AuSnBi (Cm)

AuSnBi was built from InSnBi (Cm) by replacing In by Au.

How was it computed?
PBEsol: plane-wave DFT (VASP), gave the structure
HSE06: hybrid DFT (VASP), at the PBEsol geometry

Computing times, on virtual CPUs of a shared Intel Xeon server
Method | k-points | One run
PBEsol (VASP) | 10×10×6 | not given
r2SCAN (GPAW) | 10×10×6 | 7.3 min on 4 CPUs
OFR2 (VASP) | 10×10×6 | not given
HSE06 (VASP) | 8×8×6 | not given
RPA@r2SCAN (VASP) | n/a | not given
One run is the wall time to compute the 3-atom cell from scratch, at fixed geometry with those k-points, plus any analysis of its bands, orbitals and charges, which differs between methods. HSE06 (VASP) takes its exact exchange from every second k-point along each axis. The RPA's time for a cell covers about twenty starts of its program, on the primitive cell and several k-meshes, which count as one run.

The cell's proportions changed by 68% as it relaxed. The relaxed crystal lies within 0.1 Å of the higher symmetry R3m. In a test of crystals so near a higher symmetry, about one in twenty had stopped over 1 meV per atom short of its minimum. The Fermi velocity is from interpolated bands, which at times puts it 10 to 20% too low. HSE06 tends to make a metal's bands too wide and its moments too large, so a GGA is often nearer to measurement. The density of states is a broadened average over interpolated bands, and can be 20% or more from the value at the Fermi level itself.

What does the calculation predict?
Method | Formation energy (eV/atom) | Volume per atom (Å³) | Density of states at E_F (states/eV per atom) | Mean Fermi velocity (10⁵ m/s)
PBEsol | −0.084 | 26.51 | 0.34 | 7.5
HSE06 | n/a | n/a | 0.25 | 8.3

It has no band gap in PBEsol. It has none in HSE06 either.

What is known of its stability?
The machine-learned potential PET-OMat-S relaxes the crystal into a higher symmetry, or very nearly so. The RPA's numerical error is about 5 meV per atom in a crystal with a clear gap and 15 in one without, or at times three times that, so it doesn't resolve smaller differences. In RPA@r2SCAN (VASP), at the PBEsol geometry and so with some strain energy, this crystal's formation energy from the elements is 0.006 eV/atom.

Where are the atoms?
{"space_group": "Cm (No. 8)", "abc_angstrom": [8.139, 4.862, 4.765], "angles": [90, 122.5, 90], "sites": [["Au", "2a", 0.0028, 0, 0.0046], ["Sn", "2a", 0.255, 0, 0.7541], ["Bi", "2a", 0.7487, 0, 0.2638]]}